HfZr2TaSi4 (Pmm2)

HfZr2TaSi4 was built from TiZr2TaSi4 (Pmm2; itself made from TiSi by substitution) by replacing Ti by Hf.

VASP relaxed the cell in PBEsol, with PBE PAW potentials (Si, Zr_sv, Hf_pv, Ta_pv), a 500 eV cutoff, Gaussian smearing of 0.1 eV. A copy was also relaxed with the machine-learned potential PET-OMat-S.

Computing times, on virtual CPUs of a shared server
Method | k-points | One run
PBEsol (VASP) | 10×5×8 | 4.8 min on 1 CPU
MS2 (VASP) | 10×5×8 | 7.9 min on 2 CPUs
PET-OMat-S | n/a | 1.2 s on 1 CPU
One run is the wall time to compute the 8-atom cell from scratch, at fixed geometry with those k-points, plus any analysis of its bands, orbitals and charges, which differs between methods.

A machine-learned potential finds that this structure, once disturbed, distorts and gains at least 332 meV per atom. The density of states is a broadened average over interpolated bands, and can be 20% or more from the value at the Fermi level itself.

Property | PBEsol | PET-OMat-S
Formation energy (eV/atom) | −0.515 | −0.445
Volume per atom (Å³) | 16.99 | 17.54
Density of states at E_F (states/eV per atom) | 0.48 | n/a

It has no band gap in PBEsol.

At 0 K, PET-OMat-S finds it unstable, with imaginary vibration at the zone centre (down to 52i cm⁻¹).

The crystal is orthorhombic (Pmm2). Its primitive cell in fractional coordinates:
a, b, c = 3.785, 7.522, 4.773 Å; α, β, γ = 90°, 90°, 90°
Si 0 0.7437 0.5282
Si 0 0.2563 0.5282
Si 0.5 0.2502 0.0888
Si 0.5 0.7498 0.0888
Hf 0.5 0 0.5823
Zr 0 0.5 0.0025
Zr 0 0 0.0793
Ta 0.5 0.5 0.5079